Computed properties of NbPt4Pd2 (C2/m)

The starting structure is a calculated one from the Alexandria database (agm005923291).

How was it computed?
r2SCAN: meta-GGA DFT (our DFT code), gave the structure
HSE06: hybrid DFT (our DFT code), at the r2SCAN geometry
PBEsol: plane-wave DFT (our DFT code), relaxed for itself
PET-OMAD-S: machine-learned potential, relaxed for itself

Computing times, on virtual CPUs of a shared Intel Xeon server
Method | k-points | One run
r2SCAN (our DFT code) | 11×11×6 | 3.6 min on 2 CPUs
r2SCAN (VASP) | 11×11×6 | not given
PBEsol (our DFT code) | 11×11×6 | 3.5 min on 1 CPU
r2SCAN+SOC (our DFT code) | 11×11×6 | 2.3 min on 6 CPUs
HSE06 (our DFT code) | 10×10×6 | 2 min on 12 CPUs
HSE12 (our DFT code) | 10×10×6 | 2.5 min on 12 CPUs
PET-OMAD-S | n/a | under 1 s on 1 CPU
One run is the wall time to compute the 7-atom cell from scratch, at fixed geometry with those k-points, plus any analysis of its bands, orbitals and charges, which differs between methods.

HSE06 tends to make a metal's bands too wide and its moments too large, so a GGA is often nearer to measurement. The density of states is a broadened average over interpolated bands, and can be 20% or more from the value at the Fermi level itself.

What does the calculation predict?
Property | Method and value
Formation energy (eV/atom) | r2SCAN gives −0.406, PBEsol gives −0.394, PET-OMAD-S gives −0.398
Volume per atom (Å³) | r2SCAN gives 15.35, PBEsol gives 15.06, PET-OMAD-S gives 15.06
Bulk modulus (GPa) | PBEsol gives 262, PET-OMAD-S gives 243
Density of states at E_F (states/eV per atom) | r2SCAN gives 0.73, HSE06 gives 0.56, PBEsol gives 0.76
Shear modulus (GPa) | PBEsol gives 95, PET-OMAD-S gives 83
Debye temperature from elasticity (K) | PBEsol gives 318, PET-OMAD-S gives 298
Highest phonon at Γ (cm⁻¹) | PBEsol gives 200, PET-OMAD-S gives 197

It has no band gap in r2SCAN. It has none in HSE06 or HSE12 either.

What is known of its stability?
At 0 K, PBEsol finds no imaginary vibration at the zone centre.

Where are the atoms?
data_NbPt4Pd2
_symmetry_space_group_name_H-M 'C2/m'
_symmetry_Int_Tables_number 12
_cell_length_a 8.846
_cell_length_b 3.923
_cell_length_c 6.258
_cell_angle_alpha 90
_cell_angle_beta 98.36
_cell_angle_gamma 90
loop_
_atom_site_label
_atom_site_fract_x
_atom_site_fract_y
_atom_site_fract_z
Nb1 0 0 0
Pd1 0.7141 0 0.136
Pt1 0.1459 0 0.4217
Pt2 0.4328 0 0.2836